Cu2AgAl2 (R-3m)

Cu2AgAl2 was derived from Co2AgAl2 (R-3m; itself made from Al by substitution) by replacing Co by Cu.

We optimised the atoms and lattice with plane-wave PBEsol in VASP, keeping the symmetry. For comparison we relaxed it with the machine-learned potential PET-OMat-S.

Computing times, on virtual CPUs of a shared server
Method | k-points | One run
PBEsol (VASP) | 16×16×16 | 2.5 min on 2 CPUs
PET-OMat-S | n/a | under 1 s on 1 CPU
One run is the wall time to compute the 5-atom cell from scratch, at fixed geometry with those k-points, plus any analysis of its bands, orbitals and charges, which differs between methods.

The plasma energy is the unscreened one, from the bands' slopes on the Fermi surface, which was sampled on a fine grid of its own, and not on the k-mesh. It is not the plasmon's energy, which is shifted by transitions between bands. Among metals that have been measured, Drude fits to optical data mostly come within 10% of such values for simple and noble metals. They are up to about 40% lower for transition metals and their compounds, and lower still for strongly correlated ones. The mean over directions is a root mean square. The product ρλ of resistivity and mean free path follows from the Fermi surface alone, which was sampled on a fine grid of its own, and not on the k-mesh. It assumes one mean free path λ for all electrons, and gives neither ρ nor λ by itself. The smaller it is, the less resistivity a thin film's or wire's surfaces add. As a guide to real films it is rough: among metals that have been measured, fits to resistivity against thickness match it for some, and are larger for most, at times tenfold. The mean over directions is a harmonic one.

data_Cu2AgAl2
_symmetry_space_group_name_H-M 'R-3m'
_symmetry_Int_Tables_number 166
_cell_length_a 2.782
_cell_length_b 2.782
_cell_length_c 31.501
_cell_angle_alpha 90
_cell_angle_beta 90
_cell_angle_gamma 120
loop_
_atom_site_label
_atom_site_fract_x
_atom_site_fract_y
_atom_site_fract_z
Al1 0 0 0.0937
Cu1 0 0 0.3022
Ag1 0 0 0.5

Property | PBEsol | PET-OMat-S
Formation energy (eV/atom) | −0.045 | −0.038
Volume per atom (Å³) | 14.08 | 14.55
Drude plasma energy (mean over directions), in eV | 6.81 | n/a
Resistivity times mean free path, ρλ (mean over directions), in 10⁻¹⁶ Ω m² | 10.7 | n/a

It has no band gap in PBEsol.

At 0 K, PET-OMat-S finds no imaginary vibration in a supercell of 80 atoms.